Relaxed structures: Ni5Cu3In4

In Ni5Cu3In4, one In atom in 12 (next to 3 Cu, 3 In and 8 Ni) was replaced by Cd, Sn or Pb. All runs used one cell of 36 atoms, in which the atoms and the lattice relaxed.

Cd substituting for In (next to 3 Cu, 3 In and 8 Ni) in Ni5Cu3In4 (P3m1), 1 in 12, relaxed in r2SCAN:
{"group": "P31m", "cell": {"a": 7.367, "c": 10.604}, "sites": [["Cd", "1a", 0, 0, 0.6671], ["Cu", "3c", 0, 0.3385, 0.9993], ["Cu", "3c", 0, 0.6731, 0.0808], ["Cu", "3c", 0, 0.6753, 0.584], ["In", "1a", 0, 0, 0.17], ["In", "2b", "1/3", "2/3", 0.1545], ["In", "2b", "1/3", "2/3", 0.6493], ["In", "3c", 0, 0.6696, 0.3467], ["In", "3c", 0, 0.6737, 0.8402], ["Ni", "1a", 0, 0, 0.4242], ["Ni", "1a", 0, 0, 0.9299], ["Ni", "2b", "1/3", "2/3", 0.407], ["Ni", "2b", "1/3", "2/3", 0.9082], ["Ni", "3c", 0, 0.338, 0.5002], ["Ni", "3c", 0, 0.3386, 0.2545], ["Ni", "3c", 0, 0.343, 0.751]]}

Cd substituting for In (next to 3 Cu, 3 In and 8 Ni) in Ni5Cu3In4 (P3m1), 1 in 12, relaxed in PBEsol:
{"group": "P31m", "cell": {"a": 7.335, "c": 10.561}, "sites": [["Cd", "1a", 0, 0, 0.3283], ["Cu", "3c", 0, 0.3218, 0.4152], ["Cu", "3c", 0, 0.3241, 0.9183], ["Cu", "3c", 0, 0.6596, 0.001], ["In", "1a", 0, 0, 0.826], ["In", "2b", "1/3", "2/3", 0.353], ["In", "2b", "1/3", "2/3", 0.8479], ["In", "3c", 0, 0.3248, 0.1592], ["In", "3c", 0, 0.329, 0.6529], ["Ni", "1a", 0, 0, 0.0656], ["Ni", "1a", 0, 0, 0.5709], ["Ni", "2b", "1/3", "2/3", 0.0947], ["Ni", "2b", "1/3", "2/3", 0.5959], ["Ni", "3c", 0, 0.6549, 0.2493], ["Ni", "3c", 0, 0.6591, 0.7462], ["Ni", "3c", 0, 0.6602, 0.5]]}

Sn substituting for In (next to 3 Cu, 3 In and 8 Ni) in Ni5Cu3In4 (P3m1), 1 in 12, relaxed in r2SCAN:
{"group": "P31m", "cell": {"a": 7.375, "c": 10.608}, "sites": [["Cu", "3c", 0, 0.3382, 0.0835], ["Cu", "3c", 0, 0.3384, 0.5839], ["Cu", "3c", 0, 0.6709, 0.9997], ["In", "1a", 0, 0, 0.1502], ["In", "2b", "1/3", "2/3", 0.1625], ["In", "2b", "1/3", "2/3", 0.6585], ["In", "3c", 0, 0.3356, 0.346], ["In", "3c", 0, 0.3399, 0.8435], ["Ni", "1a", 0, 0, 0.4056], ["Ni", "1a", 0, 0, 0.8993], ["Ni", "2b", "1/3", "2/3", 0.4166], ["Ni", "2b", "1/3", "2/3", 0.9192], ["Ni", "3c", 0, 0.6694, 0.5007], ["Ni", "3c", 0, 0.6709, 0.2543], ["Ni", "3c", 0, 0.6765, 0.7501], ["Sn", "1a", 0, 0, 0.6457]]}

Sn substituting for In (next to 3 Cu, 3 In and 8 Ni) in Ni5Cu3In4 (P3m1), 1 in 12, relaxed in PBEsol:
{"group": "P31m", "cell": {"a": 7.344, "c": 10.567}, "sites": [["Cu", "3c", 0, 0.3405, 0.9159], ["Cu", "3c", 0, 0.341, 0.4154], ["Cu", "3c", 0, 0.6723, 0.0005], ["In", "1a", 0, 0, 0.8536], ["In", "2b", "1/3", "2/3", 0.3396], ["In", "2b", "1/3", "2/3", 0.8358], ["In", "3c", 0, 0.3369, 0.6536], ["In", "3c", 0, 0.3408, 0.1561], ["Ni", "1a", 0, 0, 0.1053], ["Ni", "1a", 0, 0, 0.5996], ["Ni", "2b", "1/3", "2/3", 0.0787], ["Ni", "2b", "1/3", "2/3", 0.5814], ["Ni", "3c", 0, 0.6716, 0.4995], ["Ni", "3c", 0, 0.673, 0.7462], ["Ni", "3c", 0, 0.678, 0.25], ["Sn", "1a", 0, 0, 0.3584]]}

Pb substituting for In (next to 3 Cu, 3 In and 8 Ni) in Ni5Cu3In4 (P3m1), 1 in 12, relaxed in r2SCAN:
{"group": "P31m", "cell": {"a": 7.389, "c": 10.642}, "sites": [["Cu", "3c", 0, 0.34, 0.9157], ["Cu", "3c", 0, 0.3477, 0.4174], ["Cu", "3c", 0, 0.6712, 0.9997], ["In", "1a", 0, 0, 0.8524], ["In", "2b", "1/3", "2/3", 0.3389], ["In", "2b", "1/3", "2/3", 0.8364], ["In", "3c", 0, 0.337, 0.6544], ["In", "3c", 0, 0.3385, 0.1552], ["Ni", "1a", 0, 0, 0.0991], ["Ni", "1a", 0, 0, 0.6041], ["Ni", "2b", "1/3", "2/3", 0.0795], ["Ni", "2b", "1/3", "2/3", 0.581], ["Ni", "3c", 0, 0.6693, 0.502], ["Ni", "3c", 0, 0.6711, 0.2469], ["Ni", "3c", 0, 0.6722, 0.7468], ["Pb", "1a", 0, 0, 0.359]]}

Pb substituting for In (next to 3 Cu, 3 In and 8 Ni) in Ni5Cu3In4 (P3m1), 1 in 12, relaxed in PBEsol:
{"group": "P31m", "cell": {"a": 7.357, "c": 10.599}, "sites": [["Cu", "3c", 0, 0.3418, 0.9152], ["Cu", "3c", 0, 0.3496, 0.4168], ["Cu", "3c", 0, 0.6723, 0.9999], ["In", "1a", 0, 0, 0.8557], ["In", "2b", "1/3", "2/3", 0.3374], ["In", "2b", "1/3", "2/3", 0.835], ["In", "3c", 0, 0.3381, 0.6541], ["In", "3c", 0, 0.3391, 0.155], ["Ni", "1a", 0, 0, 0.1029], ["Ni", "1a", 0, 0, 0.608], ["Ni", "2b", "1/3", "2/3", 0.0779], ["Ni", "2b", "1/3", "2/3", 0.5793], ["Ni", "3c", 0, 0.6714, 0.5022], ["Ni", "3c", 0, 0.6722, 0.247], ["Ni", "3c", 0, 0.674, 0.7473], ["Pb", "1a", 0, 0, 0.3618]]}
